Computed properties of B2Al3AsSb4 (Imm2)

This crystal was derived from Ga2Al3AsSb4 (Imm2; itself made from AlSb by substitution) by replacing Ga by B.

How was it computed?
The geometry is from PBE (VASP, 520 eV cutoff) under symmetry constraints. Values from the machine-learned potential MACE-MPA-0 follow a separate relaxation.

Computing times, on virtual CPUs of a shared server
Method | k-points | One run
PBE (VASP) | 7×7×7 | 5 min on 1 CPU
MACE-MPA-0 | n/a | under 1 s on 1 CPU
One run is the wall time to compute the 10-atom cell from scratch, at fixed geometry with those k-points, plus any analysis of its bands, orbitals and charges, which differs between methods.

The density of states is a broadened average over interpolated bands, and can be 20% or more from the value at the Fermi level itself. The orbitals' densities at the program's own Fermi level add up to more than the PBE density of states. Two such values in three are over 10% too low, and some by half.

Where are the atoms?
The crystal is orthorhombic (Imm2). Its primitive cell in fractional coordinates:
a, b, c = 4.034, 4.037, 15.076 Å; α, β, γ = 97.69°, 82.31°, 90°
Al 0.9891 0.0109 0.0219
Al 0.8027 0.1973 0.3947
Al 0.6023 0.3977 0.7955
B 0.4021 0.5979 0.1958
B 0.2026 0.7974 0.5948
As 0.94 0.56 0.1199
Sb 0.3599 0.1401 0.2802
Sb 0.7455 0.7545 0.5091
Sb 0.1599 0.3401 0.6802
Sb 0.546 0.954 0.908

What does the calculation predict?
Property | Method and value
Formation energy (eV/atom) | PBE gives 0.188, MACE-MPA-0 gives 0.142
Volume per atom (Å³) | PBE gives 24.11, MACE-MPA-0 gives 23.72
Bulk modulus (GPa) | MACE-MPA-0 gives 65
Density of states at E_F (states/eV per atom) | PBE gives 0.06

It has no band gap in PBE.

What is known of its stability?
At 0 K, MACE-MPA-0 finds no imaginary vibration in a supercell of 40 atoms. In PBE it is unstable against its elements.